Relaxed structures: MgZrGa6

In MgZrGa6, every Zr atom was replaced by Sc, Ti or Hf. Each began in the structure of MgZrGa6, and the atoms and the lattice relaxed within its symmetry.

MgZrGa6 (P4/mmm), relaxed in N12 (VASP):
{"group": "P4/mmm", "cell": {"a": 5.809, "c": 3.988}, "sites": [["Ga", "2f", 0, 0.5, 0], ["Ga", "4k", 0.246, 0.246, 0.5], ["Mg", "1a", 0, 0, 0], ["Zr", "1c", 0.5, 0.5, 0]]}

MgZrGa6 (P4/mmm), relaxed in optB86b-vdW (VASP):
{"group": "P4/mmm", "cell": {"a": 5.88, "c": 4.018}, "sites": [["Ga", "2f", 0, 0.5, 0], ["Ga", "4k", 0.2468, 0.2468, 0.5], ["Mg", "1a", 0, 0, 0], ["Zr", "1c", 0.5, 0.5, 0]]}

MgZrGa6 (P4/mmm), relaxed in r2SCAN+D3(BJ) (our DFT code):
{"group": "P4/mmm", "cell": {"a": 5.808, "c": 3.995}, "sites": [["Ga", "2f", 0, 0.5, 0], ["Ga", "4k", 0.2456, 0.2456, 0.5], ["Mg", "1a", 0, 0, 0], ["Zr", "1c", 0.5, 0.5, 0]]}

MgScGa6 (P4/mmm), relaxed in N12 (VASP):
{"group": "P4/mmm", "cell": {"a": 5.762, "c": 4.051}, "sites": [["Ga", "2f", 0, 0.5, 0], ["Ga", "4k", 0.2483, 0.2483, 0.5], ["Mg", "1a", 0, 0, 0], ["Sc", "1c", 0.5, 0.5, 0]]}

MgScGa6 (P4/mmm), relaxed in optB86b-vdW (VASP):
{"group": "P4/mmm", "cell": {"a": 5.844, "c": 4.097}, "sites": [["Ga", "2f", 0, 0.5, 0], ["Ga", "4k", 0.2488, 0.2488, 0.5], ["Mg", "1a", 0, 0, 0], ["Sc", "1c", 0.5, 0.5, 0]]}

MgScGa6 (P4/mmm), relaxed in r2SCAN+D3(BJ) (our DFT code):
{"group": "P4/mmm", "cell": {"a": 5.763, "c": 4.071}, "sites": [["Ga", "2f", 0, 0.5, 0], ["Ga", "4k", 0.2479, 0.2479, 0.5], ["Mg", "1a", 0, 0, 0], ["Sc", "1c", 0.5, 0.5, 0]]}

MgTiGa6 (P4/mmm), relaxed in PBEsol (our DFT code):
{"group": "P4/mmm", "cell": {"a": 5.737, "c": 3.931}, "sites": [["Ga", "2f", 0, 0.5, 0], ["Ga", "4k", 0.2541, 0.2541, 0.5], ["Mg", "1a", 0, 0, 0], ["Ti", "1c", 0.5, 0.5, 0]]}

MgTiGa6 (P4/mmm), relaxed in N12 (VASP):
{"group": "P4/mmm", "cell": {"a": 5.7, "c": 3.928}, "sites": [["Ga", "2f", 0, 0.5, 0], ["Ga", "4k", 0.2533, 0.2533, 0.5], ["Mg", "1a", 0, 0, 0], ["Ti", "1c", 0.5, 0.5, 0]]}

MgTiGa6 (P4/mmm), relaxed in optB86b-vdW (VASP):
{"group": "P4/mmm", "cell": {"a": 5.783, "c": 3.954}, "sites": [["Ga", "2f", 0, 0.5, 0], ["Ga", "4k", 0.2539, 0.2539, 0.5], ["Mg", "1a", 0, 0, 0], ["Ti", "1c", 0.5, 0.5, 0]]}

MgTiGa6 (P4/mmm), relaxed in r2SCAN+D3(BJ) (our DFT code):
{"group": "P4/mmm", "cell": {"a": 5.694, "c": 3.929}, "sites": [["Ga", "2f", 0, 0.5, 0], ["Ga", "4k", 0.2528, 0.2528, 0.5], ["Mg", "1a", 0, 0, 0], ["Ti", "1c", 0.5, 0.5, 0]]}

MgHfGa6 (P4/mmm), relaxed in PBEsol (our DFT code):
{"group": "P4/mmm", "cell": {"a": 5.823, "c": 3.982}, "sites": [["Ga", "2f", 0, 0.5, 0], ["Ga", "4k", 0.2481, 0.2481, 0.5], ["Hf", "1c", 0.5, 0.5, 0], ["Mg", "1a", 0, 0, 0]]}

MgHfGa6 (P4/mmm), relaxed in N12 (VASP):
{"group": "P4/mmm", "cell": {"a": 5.789, "c": 3.977}, "sites": [["Ga", "2f", 0, 0.5, 0], ["Ga", "4k", 0.2475, 0.2475, 0.5], ["Hf", "1c", 0.5, 0.5, 0], ["Mg", "1a", 0, 0, 0]]}

MgHfGa6 (P4/mmm), relaxed in optB86b-vdW (VASP):
{"group": "P4/mmm", "cell": {"a": 5.865, "c": 4.006}, "sites": [["Ga", "2f", 0, 0.5, 0], ["Ga", "4k", 0.2479, 0.2479, 0.5], ["Hf", "1c", 0.5, 0.5, 0], ["Mg", "1a", 0, 0, 0]]}

MgHfGa6 (P4/mmm), relaxed in r2SCAN+D3(BJ) (our DFT code):
{"group": "P4/mmm", "cell": {"a": 5.79, "c": 3.98}, "sites": [["Ga", "2f", 0, 0.5, 0], ["Ga", "4k", 0.2469, 0.2469, 0.5], ["Hf", "1c", 0.5, 0.5, 0], ["Mg", "1a", 0, 0, 0]]}
